Relaxed structures: HfZrNb2O8

One point defect at a time was put into HfZrNb2O8: Nb vacancy; Hf-on-Nb antisite. The perfect cell has 24 atoms. Its lattice was held, and the atoms relaxed.

A neutral Nb vacancy in HfZrNb2O8 (P422), 24-atom cell, relaxed in PBE (VASP):
{"group": "F222", "cell": {"a": 10.169, "b": 10.268, "c": 10.268}, "sites": [["Hf", "8g", 0, 0, 0.2516], ["Nb", "4d", 0.25, 0.25, 0.75], ["Nb", "8e", 0.2464, 0, 0], ["O", "16k", 0.0929, 0.1135, 0.1171], ["O", "16k", 0.0955, 0.1546, 0.6568], ["O", "16k", 0.1327, 0.0963, 0.4016], ["O", "16k", 0.1665, 0.1235, 0.882], ["Zr", "8f", 0, 0.2464, 0]]}

A neutral Hf-on-Nb antisite in HfZrNb2O8 (P422), 24-atom cell, relaxed in PBE (VASP):
{"group": "F222", "cell": {"a": 10.169, "b": 10.268, "c": 10.268}, "sites": [["Hf", "4c", 0.25, 0.25, 0.25], ["Hf", "8g", 0, 0, 0.2498], ["Nb", "4d", 0.25, 0.25, 0.75], ["Nb", "8e", 0.2468, 0, 0], ["O", "16k", 0.1181, 0.1487, 0.6506], ["O", "16k", 0.1191, 0.1013, 0.8964], ["O", "16k", 0.1194, 0.1, 0.3977], ["O", "16k", 0.1213, 0.1442, 0.1455], ["Zr", "8f", 0, 0.2499, 0.5]]}
